Crystal record: InAlBAs3 (Pm)

This crystal was built from InAlBAs3 (P3m1; itself made from AlAs by substitution) by rearranging the B and Al atoms into a pattern of space group Pm.

Method
We optimised the atoms and lattice with plane-wave HSE06 in VASP, keeping the symmetry. We then ran TPSS (VASP) on the result. For comparison we relaxed it with r2SCAN (VASP) and the machine-learned potential PET-OMat-S.

Computing times, on virtual CPUs of a shared Intel Xeon server
Method | k-points | One run
HSE06 (VASP) | 3×4×2 | 7.1 min on 16 CPUs
r2SCAN (VASP) | 5×8×3 | 4.6 min on 2 CPUs
TPSS (VASP) | 5×8×3 | 6.7 min on 2 CPUs
TM (VASP) | 5×8×3 | 5 min on 2 CPUs
PET-OMat-S | n/a | under 1 s on 1 CPU
One run is the wall time to compute the 12-atom cell from scratch, at fixed geometry with those k-points, plus any analysis of its bands, orbitals and charges, which differs between methods. Semilocal runs correct the energies, forces and stresses of HSE06 (VASP) for a coarse k-mesh, and a single run's time leaves them out.

The HSE06 k-mesh is coarse, which can put its gap about 0.05 eV off. The density of states is a broadened average over interpolated bands, and can be 20% or more from the value at the Fermi level itself.

Structure
The crystal is monoclinic (Pm). Its primitive cell in extended XYZ format, in Å:
12
Lattice="-5.8901 -3.4007 0.02 -1.9332 3.3485 0 0.0258 0.0149 -9.6374" pbc="T T T"
B -5.792 -3.344 -0.19
B -5.872 -1.158 -3.002
Al -3.932 -0.038 -0.052
Al -1.949 -1.125 -3.165
As -4.094 -2.364 -8.925
As -1.719 1.24 -9.224
As -5.927 -1.19 -5.075
As -1.932 -1.115 -5.578
As -5.739 -3.313 -2.289
As -4.09 -0.129 -2.46
In -4.013 -2.317 -6.298
In -1.83 1.176 -6.607

Stability
At 0 K, PET-OMat-S finds no imaginary vibration in a supercell of 48 atoms.

Properties
Property | Method and value
Band gap (eV) | HSE06 gives 0.54, r2SCAN gives 0.13, TPSS gives 0.00
Formation energy (eV/atom) | HSE06 gives −0.133, r2SCAN gives −0.140, PET-OMat-S gives −0.026
Volume per atom (Å³) | HSE06 gives 21.12, r2SCAN gives 21.28, PET-OMat-S gives 21.81
Bulk modulus (GPa) | PET-OMat-S gives 68
Density of states within 0.4 eV of E_F (states/eV per atom) | TPSS gives 0.05

In HSE06 the valence edge is mainly As p.